YNi2SiGe (P4/nmm)

YNi2SiGe was modelled from YPt2Ge2 (P4/nmm) by replacing Pt by Ni, then making a 1 + 1 superlattice of Ge and Si (110) planes.

Our DFT code relaxed the cell in r2SCAN, with our DFT code's soft PAW datasets, plane waves to 500 eV, Gaussian smearing of 0.1 eV. A copy was also relaxed with the hybrid HSE06 (our DFT code), PBEsol (our DFT code) and the machine-learned potential MACE-MPA-0.

Computing times, on virtual CPUs of a shared AMD EPYC server
Method | k-points | One run
r2SCAN (our DFT code) | 8×8×3 | 49 s on 1 CPU
r2SCAN (VASP) | 8×8×3 | not given
PBEsol (our DFT code) | 8×8×3 | 27 s on 1 CPU
r2SCAN+rVV10 (our DFT code) | 8×8×3 | 30 s on 1 CPU
r2SCAN-L (VASP) | 8×8×3 | not given
HSE06 (our DFT code) | 8×8×3 | 55 s on 6 CPUs
HSE12s (our DFT code) | 8×8×3 | 69 s on 6 CPUs
MACE-MPA-0 | n/a | under 1 s on 1 CPU
One run is the wall time to compute the 10-atom cell from scratch, at fixed geometry with those k-points, plus any analysis of its bands, orbitals and charges, which differs between methods.

The properties listed below are for a state with no moment on Ni. HSE06 tends to make a metal's bands too wide and its moments too large, so a GGA is often nearer to measurement. The density of states is a broadened average over interpolated bands, and can be 20% or more from the value at the Fermi level itself. The k-mesh alone can make changes of about 3% in the density of states, so its trend here is hardly resolved.

Formation energy (eV/atom): r2SCAN gives −0.805, HSE06 gives −0.825, PBEsol gives −0.850, MACE-MPA-0 gives −0.783
Volume per atom (Å³): r2SCAN gives 15.17, HSE06 gives 15.14, PBEsol gives 14.92, MACE-MPA-0 gives 15.53
Bulk modulus (GPa): PBEsol gives 145, MACE-MPA-0 gives 121
Density of states within 0.4 eV of E_F (states/eV per atom): r2SCAN gives 0.51, HSE06 gives 0.39, PBEsol gives 0.53
Shear modulus (GPa): PBEsol gives 63, MACE-MPA-0 gives 56
Debye temperature from elasticity (K): PBEsol gives 412, MACE-MPA-0 gives 390

It has no band gap in r2SCAN. It has none in HSE06 or HSE12s either.

At 0 K, PBEsol finds no imaginary vibration at the zone centre.

Tetragonal, P4/nmm (No. 129, origin choice 1), with a = 3.967 Å, c = 9.639 Å
Si 2b (0, 0, 1/2)
Ge 2c (1/2, 0, 0.134)
Y 2c (0, 1/2, 0.256)
Ni 2a (0, 0, 0), 2c (1/2, 0, 0.381)